Orthorhombic BaAgMn2F7 from first principles

The starting structure is that of NaSrMg2F7 (Imma), with Mg replaced by Mn, Sr replaced by Ba, and Na replaced by Ag.

VASP relaxed the atoms and the lattice in PBE+U, with PBE PAW potentials (F, Mn_pv, Ag, Ba_sv_GW), a 520 eV cutoff, Gaussian smearing of 0.05 eV, U = 3.9 eV on Mn d and 4×4×4 k-points along the computed cell's own vectors. r2SCAN was run once at that geometry, with no U, from the same starting spins. The spins are collinear and spin–orbit coupling is left out, so no moment has an orbital part. An atom's moment is the part within a sphere round it, so the atoms' moments needn't add up to the cell's. In a test, such moments on V to Ni lay typically 0.2 to 0.4 μB from measured ordered moments. In a test, a search of spin orders like the one below ended with antiparallel spins for three in four known antiferromagnets, and with parallel ones for seven in eight ferromagnets.

Computing times, on virtual CPUs of a shared server
Method | k-points | Work | Runs | Total CPU time
PBE+U (VASP) | 4×4×4 | 1 cell of 22 atoms, relaxed | 6 | 5.8 h
r2SCAN (VASP) | 4×4×4 | 1 cell of 22 atoms, fixed geometry | 1 | 2.2 h
A total includes any relaxation, mostly from another method's geometry, and further runs for band edges, spin states, other properties or references, whose cells and meshes can differ.

The PBE+U formation energy is against the pure elements, each relaxed by the same method but with no U on Mn. It includes the fitted corrections of Wang et al. (2021) that the Materials Project uses: −0.462 eV for each F and −1.668 eV for each Mn. In a test on known compounds, such values lay typically 0.05 eV per atom from measured enthalpies, and over 0.18 in one case of ten. It doesn't show whether the crystal is stable against other compounds.

The crystal is orthorhombic, Imma (No. 74), with a = 7.833 Å, b = 8.206 Å, c = 11.070 Å. These and the sites are of the conventional cell, and the computed one has 22 atoms.

Element | Site | Position | Spin moment in PBE+U (μB) | Spin moment in r2SCAN (μB)
F | 4e | 0, 3/4, 0.1389 | 0.00 | 0.00
F | 4e | 0, 1/4, 0.1652 | 0.04 | 0.05
F | 4e | 0, 1/4, 0.5706 | −0.03 | −0.05
F | 16j | 0.2950, 0.0588, 0.1222 | 0.00 | 0.00
Mn | 4c | 1/4, 1/4, 1/4 | 4.67 | 4.62
Mn | 4b | 0, 0, 1/2 | −4.68 | −4.62
Ag | 4d | 1/4, 1/4, 3/4 | 0.00 | 0.00
Ba | 4a | 0, 0, 0 | 0.00 | 0.00

Property | Method and value
Net spin moment of the 22-atom cell | PBE+U gives 0.00 μB, r2SCAN gives 0.00 μB
Formation energy | PBE+U gives −2.980 eV/atom
Volume | PBE+U gives 16.17 Å³ per atom

In PBE+U the state given has antiparallel spins that cancel, and a gap at the computed k-points. Its spins started with sizes of 5 μB on Mn. The crystal was first relaxed from a start with parallel spins, and two other patterns of signs were then tried at that geometry. The lower lay 9 meV per atom of Mn below the first state, so it was relaxed in its turn and is the one given. The first had parallel spins, with a net moment of 20.00 μB for this cell. So small a difference leaves the true order open. The relaxation kept the symmetry of the atoms and their starting spins. Any distortions of under 0.02 Å were then averaged out.